Crystal record: AuIn6Bi2 (P2/m)

The starting structure is a calculated one from the Alexandria database (agm005653001).

VASP relaxed the cell in r2SCAN, with PBE PAW potentials (In_d, Au, Bi_d), a 450 eV cutoff, Gaussian smearing of 0.1 eV. That geometry also served for the hybrid HSE06 (VASP). A copy was also relaxed with PBEsol (GPAW).

Computing times, on virtual CPUs of a shared Intel Xeon server
Method | k-points | One run
r2SCAN (VASP) | 5×7×5 | not given
r2SCAN (GPAW) | 5×7×5 | 7 min on 8 CPUs
PBEsol (GPAW) | 5×7×5 | 2.4 min on 8 CPUs
r2SCAN+rVV10 (VASP) | 5×7×5 | not given
MS1 (VASP) | 5×7×5 | not given
HSE06 (VASP) | 6×8×6 | not given
One run is the wall time to compute the 9-atom cell from scratch, at fixed geometry with those k-points, plus any analysis of its bands, orbitals and charges, which differs between methods. HSE06 (VASP) takes its exact exchange from every second k-point along each axis.

HSE06 tends to make a metal's bands too wide and its moments too large, so a GGA is often nearer to measurement. The density of states is a broadened average over interpolated bands, and can be 20% or more from the value at the Fermi level itself.

data_AuIn6Bi2
_symmetry_space_group_name_H-M 'P2/m'
_symmetry_Int_Tables_number 10
_cell_length_a 7.584
_cell_length_b 4.661
_cell_length_c 8.239
_cell_angle_alpha 90
_cell_angle_beta 115.24
_cell_angle_gamma 90
loop_
_atom_site_label
_atom_site_fract_x
_atom_site_fract_y
_atom_site_fract_z
In1 0.4095 0 0.1256
In2 0.0962 0 0.7009
In3 0.165 0.5 0.2209
Au1 0 0 0
Bi1 0.3467 0.5 0.6375

Property | Method and value
Formation energy (eV/atom) | r2SCAN gives −0.057, PBEsol gives −0.018
Volume per atom (Å³) | r2SCAN gives 29.27, PBEsol gives 28.29
Density of states at E_F (states/eV per atom) | r2SCAN gives 0.41, HSE06 gives 0.33, PBEsol gives 0.43

It has no band gap in r2SCAN, and the states at the Fermi level are mainly In p, In s and Bi p. It has none in HSE06 either. The machine-learned potential MACE-MPA-0 has no result, as it relaxes the parent to another structure.